Relaxed structures: HfTiSi4

Films of HfTiSi4 with (010) faces were cut to different thicknesses. Each has the bulk's composition, and bare surfaces. Indices refer to the conventional cell of the ordered crystal (Amm2). The in-plane lattice was held at the bulk's, and all atoms relaxed.

The (010) surface of HfTiSi4 (Amm2), 5.4 Å film, relaxed in PBE (GPAW):
18
Lattice="14.1577 0 0 0 3.6218 0 0 0 16.6125" pbc="T T F"
Si 1.047 1.811 6.347
Si 3.511 0 6.55
Si 13.667 0 6.457
Hf 5.62 1.811 6.486
Ti 8.39 0 6.606
Si 10.304 1.811 6.57
Ti 1.509 0 8.306
Si 6.257 0 8.306
Si 10.45 0 8.306
Si 3.519 1.811 8.306
Si 7.977 1.811 8.306
Hf 12.628 1.811 8.306
Ti 8.39 0 10.007
Si 10.304 1.811 10.042
Si 3.511 0 10.063
Hf 5.62 1.811 10.127
Si 13.667 0 10.155
Si 1.047 1.811 10.266
